Ba3FeSn2O9 (P-3m1)

This crystal was built from Sr3FeSn2O9 (P-3m1) by replacing Sr by Ba.

The geometry is from r2SCAN (our DFT code, 500 eV cutoff) under symmetry constraints. Values from the hybrid HSE06 (our DFT code), PBEsol (VASP) and the machine-learned potential MACE-MPA-0 follow a separate relaxation.

Computing times, on virtual CPUs of a shared AMD EPYC server
Method | k-points | One run
r2SCAN (our DFT code) | 6×6×4 | 2.6 min on 1 CPU
r2SCAN (VASP) | 6×6×4 | not given
PBEsol (VASP) | 6×6×4 | not given
MS-PBEl (VASP) | 6×6×4 | not given
r2SCAN+rVV10 (our DFT code) | 6×6×4 | 39 s on 6 CPUs
HSE06 (our DFT code) | 6×6×4 | 77 s on 8 CPUs
HISS (our DFT code) | 6×6×4 | 85 s on 8 CPUs
MACE-MPA-0 | n/a | under 1 s on 1 CPU
PBEsol+DMFT (w2dynamics) | 8×8×6 | not given
One run is the wall time to compute the 15-atom cell from scratch, at fixed geometry with those k-points, plus any analysis of its bands, orbitals and charges, which differs between methods. DMFT's k-points and times are for primitive cells, which can have fewer atoms, and one run covers its bands and all the iterations of its loop.

HSE06 tends to make a metal's bands too wide and its moments too large, so a GGA is often nearer to measurement. The density of states is a broadened average over interpolated bands, and can be 20% or more from the value at the Fermi level itself. The spins were started parallel, and another order may lie lower.

Trigonal, P-3m1 (No. 164), with a = 5.755 Å, c = 7.061 Å
O 3e (0, 1/2, 0), 6i (0.3242, 0.1621, 0.340)
Fe 1b (0, 0, 1/2)
Ba 1a (0, 0, 0), 2d (1/3, 2/3, 0.338)
Sn 2d (2/3, 1/3, 0.171)

Formation energy (eV/atom): r2SCAN gives −2.342, HSE06 gives −2.123, PBEsol gives −2.206
Spin moment per atom (μB): r2SCAN gives 0.27, HSE06 gives 0.27, PBEsol gives 0.27
Volume per atom (Å³): r2SCAN gives 13.50, HSE06 gives 13.46, PBEsol gives 13.35, MACE-MPA-0 gives 14.27
Bulk modulus (GPa): MACE-MPA-0 gives 121
Density of states within 0.4 eV of E_F (states/eV per atom): r2SCAN gives 0.10, HSE06 gives 0.08, PBEsol gives 0.17

It has no band gap in r2SCAN, and the states at the Fermi level are mainly O p and Fe d. It has none in HSE06 or HISS either. Dynamical mean-field theory (PBEsol+DMFT in w2dynamics; U = 7.2 eV and J = 0.82 eV on Fe d; a static U of 8 eV on O p) describes the paramagnet at 600 K. Such results depend on U and J, and some true Mott insulators stay metals. The paramagnet is a bad metal with frozen moments, and no quasiparticles at the Fermi level. It has unscreened d moments of up to 3.9 μB.

At 0 K, MACE-MPA-0 finds no imaginary vibration in a supercell of 60 atoms.